Sr4Hf3NbO12 (P-1)

Sr4Hf3NbO12 was built from SrHfO3 (Pnma) by replacing 25% of the Hf by Nb in an ordered pattern.

PBEsol: plane-wave DFT (VASP), gave the structure
SevenNet-0: machine-learned potential, relaxed for itself

Computing times, on virtual CPUs of a shared server
Method | k-points | One run
PBEsol (VASP) | 6×4×6 | 4.4 min on 8 CPUs
SevenNet-0 | n/a | under 1 s on 1 CPU
One run is the wall time to compute the 20-atom cell from scratch, at fixed geometry with those k-points, plus any analysis of its bands, orbitals and charges, which differs between methods.

data_Sr4Hf3NbO12
_symmetry_space_group_name_H-M 'P-1'
_symmetry_Int_Tables_number 2
_cell_length_a 5.727
_cell_length_b 5.74
_cell_length_c 8.088
_cell_angle_alpha 90.04
_cell_angle_beta 90.01
_cell_angle_gamma 90.04
loop_
_atom_site_label
_atom_site_fract_x
_atom_site_fract_y
_atom_site_fract_z
O1 0.2886 0.288 0.4677
O2 0.2119 0.7885 0.4656
O3 0.2325 0.7732 0.0333
O4 0.2733 0.2675 0.0316
O5 0.439 0.0091 0.7536
O6 0.065 0.5145 0.7501
Sr1 0.4959 0.5229 0.2472
Sr2 0.0046 0.0231 0.247
Nb1 0.5 0 0
Hf1 0 0.5 0
Hf2 0 0.5 0.5
Hf3 0.5 0 0.5

At 0 K, SevenNet-0 finds no imaginary vibration in a supercell of 80 atoms. Its PBEsol energy of mixing from SrHfO3 and SrNbO3 in the Pnma structure is +27 meV/atom.

Method | Formation energy (eV/atom) | Volume per atom (Å³) | Bulk modulus (GPa)
PBEsol | −3.352 | 13.29 | n/a
SevenNet-0 | −3.248 | 13.85 | 150

It has no band gap in PBEsol, and the states at the Fermi level are mainly Nb d and Hf d.